Relaxed structures: Al3P2As

In Al3P2As, one As atom in 4 was replaced by Si, Ge or Se. All runs used one cell of 24 atoms, in which the atoms and the lattice relaxed.

Si substituting for As in Al3P2As (P3m1), 1 in 4, spin-polarized, relaxed in r2SCAN (VASP):
{"group": "P3m1", "cell": {"a": 7.803, "c": 9.688}, "sites": [["Al", "1a", 0, 0, 0.659], ["Al", "1b", "1/3", "2/3", 0.3369], ["Al", "1c", "2/3", "1/3", 0.0067], ["Al", "3d", 0.1652, 0.3304, 0.011], ["Al", "3d", 0.3346, 0.1673, 0.3337], ["Al", "3d", 0.5004, 0.0009, 0.6596], ["As", "3d", 0.0004, 0.5002, 0.9144], ["P", "1b", "1/3", "2/3", 0.5818], ["P", "1c", "2/3", "1/3", 0.2507], ["P", "3d", 0.1673, 0.3346, 0.2551], ["P", "3d", 0.3345, 0.1672, 0.5781], ["Si", "1a", 0, 0, 0.9092]]}

Si substituting for As in Al3P2As (P3m1), 1 in 4, spin-polarized, relaxed in PBEsol (VASP):
{"group": "P3m1", "cell": {"a": 7.798, "c": 9.695}, "sites": [["Al", "1a", 0, 0, 0.6585], ["Al", "1b", "1/3", "2/3", 0.3373], ["Al", "1c", "2/3", "1/3", 0.0066], ["Al", "3d", 0.1647, 0.3294, 0.0116], ["Al", "3d", 0.3348, 0.1674, 0.3336], ["Al", "3d", 0.5005, 0.0009, 0.6594], ["As", "3d", 0.0011, 0.5005, 0.9142], ["P", "1b", "1/3", "2/3", 0.5818], ["P", "1c", "2/3", "1/3", 0.2504], ["P", "3d", 0.1673, 0.3346, 0.2555], ["P", "3d", 0.3344, 0.1672, 0.5778], ["Si", "1a", 0, 0, 0.9086]]}

Ge substituting for As in Al3P2As (P3m1), 1 in 4, spin-polarized, relaxed in r2SCAN (VASP):
{"group": "P3m1", "cell": {"a": 7.807, "c": 9.694}, "sites": [["Al", "1a", 0, 0, 0.6569], ["Al", "1b", "1/3", "2/3", 0.3375], ["Al", "1c", "2/3", "1/3", 0.0067], ["Al", "3d", 0.1662, 0.3323, 0.0116], ["Al", "3d", 0.3349, 0.1675, 0.3335], ["Al", "3d", 0.5004, 0.0008, 0.6598], ["As", "3d", 0.0002, 0.5001, 0.9146], ["Ge", "1a", 0, 0, 0.9084], ["P", "1b", "1/3", "2/3", 0.5822], ["P", "1c", "2/3", "1/3", 0.2504], ["P", "3d", 0.1674, 0.3348, 0.2555], ["P", "3d", 0.3349, 0.1675, 0.5778]]}

Ge substituting for As in Al3P2As (P3m1), 1 in 4, spin-polarized, relaxed in PBEsol (VASP):
{"group": "P3m1", "cell": {"a": 7.804, "c": 9.7}, "sites": [["Al", "1a", 0, 0, 0.6564], ["Al", "1b", "1/3", "2/3", 0.3379], ["Al", "1c", "2/3", "1/3", 0.0065], ["Al", "3d", 0.1657, 0.3313, 0.0122], ["Al", "3d", 0.3351, 0.1676, 0.3334], ["Al", "3d", 0.5004, 0.0009, 0.6596], ["As", "3d", 0.0008, 0.5004, 0.9144], ["Ge", "1a", 0, 0, 0.9078], ["P", "1b", "1/3", "2/3", 0.5823], ["P", "1c", "2/3", "1/3", 0.2501], ["P", "3d", 0.1674, 0.3349, 0.2559], ["P", "3d", 0.3349, 0.1675, 0.5775]]}

Se substituting for As in Al3P2As (P3m1), 1 in 4, relaxed in r2SCAN (VASP):
{"group": "P3m1", "cell": {"a": 7.837, "c": 9.545}, "sites": [["Al", "1a", 0, 0, 0.6496], ["Al", "1b", "1/3", "2/3", 0.3302], ["Al", "1c", "2/3", "1/3", 0.0102], ["Al", "3d", 0.0016, 0.5008, 0.6572], ["Al", "3d", 0.1733, 0.3465, 0.0102], ["Al", "3d", 0.3332, 0.1666, 0.3339], ["As", "3d", 0.5015, 0.0031, 0.9142], ["P", "1b", "1/3", "2/3", 0.5788], ["P", "1c", "2/3", "1/3", 0.2567], ["P", "3d", 0.1658, 0.3317, 0.2548], ["P", "3d", 0.3338, 0.1669, 0.5822], ["Se", "1a", 0, 0, 0.9171]]}

Se substituting for As in Al3P2As (P3m1), 1 in 4, relaxed in PBEsol (VASP):
{"group": "P3m1", "cell": {"a": 7.837, "c": 9.54}, "sites": [["Al", "1a", 0, 0, 0.65], ["Al", "1b", "1/3", "2/3", 0.3295], ["Al", "1c", "2/3", "1/3", 0.0112], ["Al", "3d", 0.0018, 0.5009, 0.6565], ["Al", "3d", 0.1733, 0.3466, 0.0103], ["Al", "3d", 0.333, 0.1665, 0.334], ["As", "3d", 0.5018, 0.0036, 0.9136], ["P", "1b", "1/3", "2/3", 0.5782], ["P", "1c", "2/3", "1/3", 0.2578], ["P", "3d", 0.1658, 0.3315, 0.2552], ["P", "3d", 0.3338, 0.1669, 0.5824], ["Se", "1a", 0, 0, 0.9171]]}
